Relaxed structures: TaNbN2

In TaNbN2, one Ta atom in 9 was replaced by Ti, Zr or Hf. All runs used one cell of 36 atoms, in which the atoms and the lattice relaxed.

Ti substituting for Ta in TaNbN2 (Imm2), 1 in 9, spin-polarized, relaxed in PBE (VASP):
{"group": "Imm2", "cell": {"a": 8.711, "b": 8.717, "c": 10.313}, "sites": [["N", "2a", 0, 0, 0.3304], ["N", "2b", 0, 0.5, 0.0845], ["N", "4c", 0.1664, 0.5, 0.8304], ["N", "4c", 0.167, 0, 0.5846], ["N", "4d", 0, 0.1665, 0.0839], ["N", "4d", 0, 0.3334, 0.3305], ["N", "8e", 0.1663, 0.3333, 0.5842], ["N", "8e", 0.1665, 0.1672, 0.8304], ["Nb", "2b", 0, 0.5, 0.5007], ["Nb", "4c", 0.1662, 0, 0.9995], ["Nb", "4d", 0, 0.1659, 0.5015], ["Nb", "8e", 0.167, 0.3333, 0.0007], ["Ta", "4c", 0.1688, 0.5, 0.2496], ["Ta", "4d", 0, 0.3314, 0.7501], ["Ta", "8e", 0.1668, 0.1668, 0.25], ["Ti", "2a", 0, 0, 0.7499]]}

Zr substituting for Ta in TaNbN2 (Imm2), 1 in 9, spin-polarized, relaxed in PBE (VASP):
{"group": "Imm2", "cell": {"a": 8.749, "b": 8.754, "c": 10.354}, "sites": [["N", "2a", 0, 0, 0.33], ["N", "2b", 0, 0.5, 0.084], ["N", "4c", 0.1671, 0.5, 0.8305], ["N", "4c", 0.1702, 0, 0.5815], ["N", "4d", 0, 0.1663, 0.0843], ["N", "4d", 0, 0.3331, 0.3301], ["N", "8e", 0.1661, 0.3334, 0.5843], ["N", "8e", 0.1703, 0.1704, 0.832], ["Nb", "2b", 0, 0.5, 0.5009], ["Nb", "4c", 0.1672, 0, 0.0017], ["Nb", "4d", 0, 0.1669, 0.4996], ["Nb", "8e", 0.1668, 0.3334, 0.0005], ["Ta", "4c", 0.1659, 0.5, 0.25], ["Ta", "4d", 0, 0.3343, 0.7498], ["Ta", "8e", 0.1664, 0.1667, 0.2501], ["Zr", "2a", 0, 0, 0.7499]]}

Hf substituting for Ta in TaNbN2 (Imm2), 1 in 9, spin-polarized, relaxed in PBE (VASP):
{"group": "Imm2", "cell": {"a": 8.743, "b": 8.748, "c": 10.346}, "sites": [["Hf", "2a", 0, 0, 0.7498], ["N", "2a", 0, 0, 0.3301], ["N", "2b", 0, 0.5, 0.0838], ["N", "4c", 0.167, 0.5, 0.8307], ["N", "4c", 0.1692, 0, 0.583], ["N", "4d", 0, 0.1664, 0.0842], ["N", "4d", 0, 0.333, 0.3302], ["N", "8e", 0.1662, 0.3335, 0.5843], ["N", "8e", 0.1691, 0.1692, 0.8312], ["Nb", "2b", 0, 0.5, 0.5009], ["Nb", "4c", 0.1669, 0, 0.0016], ["Nb", "4d", 0, 0.1671, 0.4999], ["Nb", "8e", 0.1669, 0.3333, 0.0006], ["Ta", "4c", 0.1659, 0.5, 0.2499], ["Ta", "4d", 0, 0.3341, 0.7496], ["Ta", "8e", 0.1666, 0.1667, 0.2502]]}
